Relaxed structures: In4GeBi2S

In In4GeBi2S, every In atom was replaced by Ag, Au or Tl. Each began in the structure of In4GeBi2S, and the atoms and the lattice relaxed within its symmetry.

In4GeBi2S (I-42m), relaxed in LDA (VASP):
{"group": "I-42m", "cell": {"a": 6.297, "c": 12.698}, "sites": [["Bi", "4d", 0, 0.5, 0.25], ["Ge", "2a", 0, 0, 0], ["In", "8i", 0.2483, 0.2483, 0.8882], ["S", "2b", 0, 0, 0.5]]}

In4GeBi2S (I-42m), relaxed in SCAN+rVV10 (VASP):
{"group": "I-42m", "cell": {"a": 6.338, "c": 12.816}, "sites": [["Bi", "4d", 0, 0.5, 0.25], ["Ge", "2a", 0, 0, 0], ["In", "8i", 0.2467, 0.2467, 0.8871], ["S", "2b", 0, 0, 0.5]]}

In4GeBi2S (I-42m), relaxed in r2SCAN+D3(BJ)-ATM (our DFT code):
{"group": "I-42m", "cell": {"a": 6.369, "c": 12.848}, "sites": [["Bi", "4d", 0, 0.5, 0.25], ["Ge", "2a", 0, 0, 0], ["In", "8i", 0.2473, 0.2473, 0.8878], ["S", "2b", 0, 0, 0.5]]}

In4GeBi2S (I-42m), relaxed in HISS (our DFT code):
{"group": "I-42m", "cell": {"a": 6.343, "c": 12.8}, "sites": [["Bi", "4d", 0, 0.5, 0.25], ["Ge", "2a", 0, 0, 0], ["In", "8i", 0.2472, 0.2472, 0.8872], ["S", "2b", 0, 0, 0.5]]}

Au4GeBi2S (I4/mmm), unstable to distortion according to a learned potential, relaxed in PBEsol (our DFT code):
{"group": "I4/mmm", "cell": {"a": 7.432, "c": 6.058}, "sites": [["Au", "8h", 0.2496, 0.2496, 0.5], ["Bi", "4d", 0, 0.5, 0.25], ["Ge", "2a", 0, 0, 0], ["S", "2b", 0, 0, 0.5]]}

Au4GeBi2S (I4/mmm), unstable to distortion according to a learned potential, relaxed in r2SCAN+D3(BJ)-ATM (our DFT code):
{"group": "I4/mmm", "cell": {"a": 7.462, "c": 6.116}, "sites": [["Au", "8h", 0.2486, 0.2486, 0], ["Bi", "4d", 0, 0.5, 0.25], ["Ge", "2a", 0, 0, 0], ["S", "2b", 0, 0, 0.5]]}

Au4GeBi2S (I4/mmm), unstable to distortion according to a learned potential, relaxed in HISS (our DFT code):
{"group": "I4/mmm", "cell": {"a": 7.47, "c": 6.127}, "sites": [["Au", "8h", 0.2491, 0.2491, 0.5], ["Bi", "4d", 0, 0.5, 0.25], ["Ge", "2a", 0, 0, 0], ["S", "2b", 0, 0, 0.5]]}

Au4GeBi2S (I4/mmm), unstable to distortion according to a learned potential, relaxed in HSE06 (our DFT code):
{"group": "I4/mmm", "cell": {"a": 7.489, "c": 6.129}, "sites": [["Au", "8h", 0.2493, 0.2493, 0.5], ["Bi", "4d", 0, 0.5, 0.25], ["Ge", "2a", 0, 0, 0], ["S", "2b", 0, 0, 0.5]]}

Tl4GeBi2S (I-42m), unstable to distortion according to a learned potential, relaxed in PBEsol (our DFT code):
{"group": "I-42m", "cell": {"a": 6.504, "c": 13.223}, "sites": [["Bi", "4d", 0, 0.5, 0.25], ["Ge", "2a", 0, 0, 0], ["S", "2b", 0, 0, 0.5], ["Tl", "8i", 0.2479, 0.2479, 0.8879]]}

Tl4GeBi2S (I-42m), unstable to distortion according to a learned potential, relaxed in LDA (VASP):
{"group": "I-42m", "cell": {"a": 6.43, "c": 13.063}, "sites": [["Bi", "4d", 0, 0.5, 0.25], ["Ge", "2a", 0, 0, 0], ["S", "2b", 0, 0, 0.5], ["Tl", "8i", 0.2476, 0.2476, 0.888]]}

Tl4GeBi2S (I-42m), unstable to distortion according to a learned potential, relaxed in SCAN+rVV10 (VASP):
{"group": "I-42m", "cell": {"a": 6.46, "c": 13.104}, "sites": [["Bi", "4d", 0, 0.5, 0.25], ["Ge", "2a", 0, 0, 0], ["S", "2b", 0, 0, 0.5], ["Tl", "8i", 0.2445, 0.2445, 0.8869]]}

Tl4GeBi2S (I-42m), unstable to distortion according to a learned potential, relaxed in r2SCAN+D3(BJ)-ATM (our DFT code):
{"group": "I-42m", "cell": {"a": 6.524, "c": 13.231}, "sites": [["Bi", "4d", 0, 0.5, 0.25], ["Ge", "2a", 0, 0, 0], ["S", "2b", 0, 0, 0.5], ["Tl", "8i", 0.2462, 0.2462, 0.8874]]}

Tl4GeBi2S (I-42m), unstable to distortion according to a learned potential, relaxed in HISS (our DFT code):
{"group": "I-42m", "cell": {"a": 6.488, "c": 13.098}, "sites": [["Bi", "4d", 0, 0.5, 0.25], ["Ge", "2a", 0, 0, 0], ["S", "2b", 0, 0, 0.5], ["Tl", "8i", 0.2458, 0.2458, 0.8866]]}

Tl4GeBi2S (I-42m), unstable to distortion according to a learned potential, relaxed in HSE06 (our DFT code):
{"group": "I-42m", "cell": {"a": 6.549, "c": 13.235}, "sites": [["Bi", "4d", 0, 0.5, 0.25], ["Ge", "2a", 0, 0, 0], ["S", "2b", 0, 0, 0.5], ["Tl", "8i", 0.2463, 0.2463, 0.8866]]}

Au4GeBi2S (I-42m), held on the lattice of In4GeBi2S, relaxed in r2SCAN (our DFT code):
{"group": "I-42m", "cell": {"a": 6.396, "c": 12.909}, "sites": [["Au", "8i", 0.2483, 0.2483, 0.3986], ["Bi", "4d", 0, 0.5, 0.25], ["Ge", "2a", 0, 0, 0], ["S", "2b", 0, 0, 0.5]]}

Au4GeBi2S (I-42m), held on the lattice of In4GeBi2S, relaxed in PBEsol (our DFT code):
{"group": "I-42m", "cell": {"a": 6.364, "c": 12.839}, "sites": [["Au", "8i", 0.2451, 0.2451, 0.3986], ["Bi", "4d", 0, 0.5, 0.25], ["Ge", "2a", 0, 0, 0], ["S", "2b", 0, 0, 0.5]]}

Au4GeBi2S (I-42m), held on the lattice of In4GeBi2S, relaxed in r2SCAN+D3(BJ)-ATM (our DFT code):
{"group": "I-42m", "cell": {"a": 6.369, "c": 12.847}, "sites": [["Au", "8i", 0.248, 0.248, 0.3986], ["Bi", "4d", 0, 0.5, 0.25], ["Ge", "2a", 0, 0, 0], ["S", "2b", 0, 0, 0.5]]}

Au4GeBi2S (I-42m), held on the lattice of In4GeBi2S, relaxed in HISS (our DFT code):
{"group": "I-42m", "cell": {"a": 6.344, "c": 12.797}, "sites": [["Au", "8i", 0.2435, 0.2435, 0.3984], ["Bi", "4d", 0, 0.5, 0.25], ["Ge", "2a", 0, 0, 0], ["S", "2b", 0, 0, 0.5]]}

Au4GeBi2S (I-42m), held on the lattice of In4GeBi2S, relaxed in HSE06 (our DFT code):
{"group": "I-42m", "cell": {"a": 6.392, "c": 12.905}, "sites": [["Au", "8i", 0.2438, 0.2438, 0.3978], ["Bi", "4d", 0, 0.5, 0.25], ["Ge", "2a", 0, 0, 0], ["S", "2b", 0, 0, 0.5]]}
